Relaxed structures: ScTiCu4GaAl

One point defect at a time was put into ScTiCu4GaAl: Al vacancy; Ga-on-Al antisite. The perfect cell has 32 atoms. Its lattice was held, and the atoms relaxed.

ScTiCu4GaAl (P4/mmm), relaxed in PBEsol:
{"group": "P4/mmm", "cell": {"a": 4.256, "c": 6.041}, "sites": [["Al", "1b", 0, 0, 0.5], ["Cu", "4i", 0, 0.5, 0.2626], ["Ga", "1c", 0.5, 0.5, 0], ["Sc", "1a", 0, 0, 0], ["Ti", "1d", 0.5, 0.5, 0.5]]}

A neutral Al vacancy in ScTiCu4GaAl (P4/mmm), 32-atom cell, relaxed in r2SCAN:
{"group": "I4/mmm", "cell": {"a": 8.552, "c": 12.149}, "sites": [["Al", "2b", 0, 0, 0.5], ["Al", "4c", 0, 0.5, 0], ["Cu", "16n", 0, 0.2454, 0.1117], ["Cu", "16n", 0, 0.2477, 0.3807], ["Ga", "8f", 0.25, 0.25, 0.25], ["Sc", "4d", 0, 0.5, 0.25], ["Sc", "4e", 0, 0, 0.2464], ["Ti", "8h", 0.2462, 0.2462, 0.5]]}

A neutral Al vacancy in ScTiCu4GaAl (P4/mmm), 32-atom cell, relaxed in PBEsol:
{"group": "I4/mmm", "cell": {"a": 8.512, "c": 12.083}, "sites": [["Al", "2b", 0, 0, 0.5], ["Al", "4c", 0, 0.5, 0], ["Cu", "16n", 0, 0.2437, 0.1115], ["Cu", "16n", 0, 0.248, 0.38], ["Ga", "8f", 0.25, 0.25, 0.25], ["Sc", "4d", 0, 0.5, 0.25], ["Sc", "4e", 0, 0, 0.2467], ["Ti", "8h", 0.2457, 0.2457, 0.5]]}

A neutral Ga-on-Al antisite in ScTiCu4GaAl (P4/mmm), 32-atom cell, relaxed in r2SCAN:
{"group": "I4/mmm", "cell": {"a": 8.552, "c": 12.149}, "sites": [["Al", "2b", 0, 0, 0.5], ["Al", "4c", 0, 0.5, 0], ["Cu", "16n", 0, 0.2492, 0.382], ["Cu", "16n", 0, 0.2516, 0.1187], ["Ga", "2a", 0, 0, 0], ["Ga", "8f", 0.25, 0.25, 0.25], ["Sc", "4d", 0, 0.5, 0.25], ["Sc", "4e", 0, 0, 0.2489], ["Ti", "8h", 0.2496, 0.2496, 0]]}

A neutral Ga-on-Al antisite in ScTiCu4GaAl (P4/mmm), 32-atom cell, relaxed in PBEsol:
{"group": "I4/mmm", "cell": {"a": 8.512, "c": 12.083}, "sites": [["Al", "2b", 0, 0, 0.5], ["Al", "4c", 0, 0.5, 0], ["Cu", "16n", 0, 0.2492, 0.3815], ["Cu", "16n", 0, 0.2514, 0.1192], ["Ga", "2a", 0, 0, 0], ["Ga", "8f", 0.25, 0.25, 0.25], ["Sc", "4d", 0, 0.5, 0.25], ["Sc", "4e", 0, 0, 0.2489], ["Ti", "8h", 0.2495, 0.2495, 0]]}
